Crystal record: HfSi2Ge3 (P3m1)

This crystal was built from SnSi2Ge3 (P3m1; itself made from SiGe by substitution) by replacing Sn by Hf.

How was it computed?
Quantum ESPRESSO relaxed the cell in PBE, with GBRV 1.5 ultrasoft PBE pseudopotentials, cutoffs of 60 Ry for the orbitals and 480 Ry for the density, and Gaussian smearing of 0.1 eV. That geometry also served for the hybrid HSE06 (VASP). A copy was also relaxed with the machine-learned potential PET-OMat-S and PBEsol (VASP).

Computing times, on virtual CPUs of a shared server
Method | k-points | One run
PBE (Quantum ESPRESSO) | 10×10×4 | 2.9 min on 6 CPUs
PBEsol (VASP) | 10×10×4 | not given
HSE06 (VASP) | 6×6×2 | not given
PET-OMat-S | n/a | under 1 s on 1 CPU
One run is the wall time to compute the 6-atom cell from scratch, at fixed geometry with those k-points, plus any analysis of its bands, orbitals and charges, which differs between methods.

A machine-learned potential finds that this structure, once disturbed, distorts and gains at least 152 meV per atom.

Where are the atoms?
The crystal is trigonal (P3m1). Its primitive cell in fractional coordinates:
a, b, c = 4.01, 4.01, 10.39 Å; α, β, γ = 90°, 90°, 120°
Si 0 0 0.9901
Si 0.6667 0.3333 0.681
Ge 0.6667 0.3333 0.9154
Ge 0.3333 0.6667 0.6021
Ge 0 0 0.2227
Hf 0.3333 0.6667 0.3388

Hf has 4 Ge at 2.61 to 2.74 Å; Si has 4 Ge at 2.42 to 2.46 Å.

What does the calculation predict?
Band gap (eV): PBE gives 0.26, HSE06 gives 0.69, PBEsol gives 0.18
Formation energy (eV/atom): PBE gives 0.226, PET-OMat-S gives 0.224, PBEsol gives 0.248
Volume per atom (Å³): PBE gives 24.11, PET-OMat-S gives 24.06, PBEsol gives 23.44

What is known of its stability?
At 0 K, PET-OMat-S finds a vibration that is very soft or unstable. In PBE it is unstable against its elements.